C18H12P4 (P-1)

C18H12P4 was built from C18H12N4 (P-1) by replacing N by P.

r2SCAN+D3(BJ): meta-GGA DFT (our DFT code), gave the structure
HSE06+D3(BJ): hybrid DFT (our DFT code), at the r2SCAN+D3(BJ) geometry

Computing times, on virtual CPUs of a shared AMD EPYC server
Method | k-points | One run
r2SCAN+D3(BJ) (our DFT code) | 3×3×3 | 76 s on 1 CPU
r2SCAN+D4+SOC (our DFT code) | 3×3×3 | 98 s on 2 CPUs
RS-DDH (VASP) | 2×2×2 | not given
HSE06+D3(BJ) (our DFT code) | 3×3×3 | 90 s on 2 CPUs
One run is the wall time to compute the 34-atom cell from scratch, at fixed geometry with those k-points, plus any analysis of its bands, orbitals and charges, which differs between methods. One run of RS-DDH (VASP) leaves out the run for its permittivity. Semilocal runs correct the energies, forces and stresses of HSE06+D3(BJ) (our DFT code) for a coarse k-mesh, and a single run's time leaves them out.

The cell's proportions changed by 67% as it relaxed. The formation energy's elemental references include diamond-cubic C and orthorhombic P. The HSE06+D3(BJ) k-mesh is coarse, which can put its gap about 0.05 eV off.

data_C18H12P4
_symmetry_space_group_name_H-M 'P-1'
_symmetry_Int_Tables_number 2
_cell_length_a 5.186
_cell_length_b 8.527
_cell_length_c 10.044
_cell_angle_alpha 82.8
_cell_angle_beta 86.88
_cell_angle_gamma 74.91
loop_
_atom_site_label
_atom_site_fract_x
_atom_site_fract_y
_atom_site_fract_z
H1 0.782 0.1534 0.0599
H2 0.1661 0.0107 0.1315
H3 0.5013 0.0645 0.6904
H4 0.3969 0.3925 0.072
H5 0.0645 0.471 0.8925
H6 0.107 0.2285 0.596
C1 0.3631 0.8135 0.0189
C2 0.3342 0.9053 0.1261
C3 0.4779 0.1363 0.7741
C4 0.5814 0.6786 0.012
C5 0.2318 0.3645 0.8879
C6 0.2557 0.2719 0.779
C7 0.0628 0.3097 0.6742
C8 0.7251 0.311 0.4446
C9 0.3807 0.5586 0.4819
P1 0.8672 0.1619 0.3689
P2 0.2184 0.5353 0.3322

Property | r2SCAN+D3(BJ) | HSE06+D3(BJ)
Band gap (eV) | 0.91 | 1.25
Formation energy (eV/atom) | 0.173 | n/a
Volume per atom (Å³) | 12.51 | n/a
Harmonic-mean electron mass (m_e) | 1.169 | 1.095

In r2SCAN+D3(BJ) the gap is direct; the valence edge is mainly C p and P p; the conduction edge is mainly C p and P p. The hybrid RS-DDH in the program VASP disagrees on the band gap, giving 1.85 eV.

At 0 K, the machine-learned potential PET-OMat-S+D3(BJ) finds it unstable against strain. In r2SCAN+D3(BJ) it is unstable against its elements.